Crystal record: Ca2Zn2Al (Immm)

This crystal was derived from Sr2Zn2Al (Immm) by replacing Sr by Ca.

Method
The geometry is from r2SCAN (our DFT code, 500 eV cutoff) under symmetry constraints. Values from the hybrid HSE06 (our DFT code), PBEsol (our DFT code) and the machine-learned potential PET-MAD-S 1.6 follow a separate relaxation.

Computing times, on virtual CPUs of a shared AMD EPYC server
Method | k-points | One run
r2SCAN (our DFT code) | 10×10×10 | 78 s on 1 CPU
PBEsol (our DFT code) | 10×10×10 | 56 s on 1 CPU
SCAN+rVV10 (VASP) | 10×10×10 | not given
MS2 (GPAW) | 10×10×10 | not given
HSE06 (our DFT code) | 8×8×8 | 42 s on 6 CPUs
PET-MAD-S 1.6 | n/a | under 1 s on 1 CPU
One run is the wall time to compute the 5-atom cell from scratch, at fixed geometry with those k-points, plus any analysis of its bands, orbitals and charges, which differs between methods.

HSE06 tends to make a metal's bands too wide and its moments too large, so a GGA is often nearer to measurement. The density of states is a broadened average over interpolated bands, and can be 20% or more from the value at the Fermi level itself.

Structure
The crystal is orthorhombic (Immm). Its primitive cell in POSCAR format:
Ca2Zn2Al
1.0
-2.2078 2.7365 4.7244
2.2078 -2.7365 4.7244
2.2078 2.7365 -4.7244
Al Zn Ca
1 2 2
Direct
0 0.5 0.5
0.2608 0 0.2608
0.7392 0 0.7392
0.3031 0.3031 0
0.6969 0.6969 0

Stability
At 0 K, r2SCAN finds no imaginary vibration at the zone centre.

Properties
Formation energy (eV/atom): r2SCAN gives −0.327, HSE06 gives −0.270, PBEsol gives −0.289, PET-MAD-S 1.6 gives −0.335
Volume per atom (Å³): r2SCAN gives 22.83, HSE06 gives 23.65, PBEsol gives 22.28, PET-MAD-S 1.6 gives 22.82
Bulk modulus (GPa): HSE06 gives 43, PBEsol gives 48, PET-MAD-S 1.6 gives 42
Density of states at E_F (states/eV per atom): r2SCAN gives 0.42, HSE06 gives 0.40, PBEsol gives 0.48
Shear modulus (GPa): HSE06 gives 33, PET-MAD-S 1.6 gives 27
Debye temperature from elasticity (K): HSE06 gives 360, PET-MAD-S 1.6 gives 323
Highest phonon at Γ (cm⁻¹): r2SCAN gives 281, HSE06 gives 279, PBEsol gives 284, PET-MAD-S 1.6 gives 270

It has no band gap in r2SCAN. It has none in HSE06 either.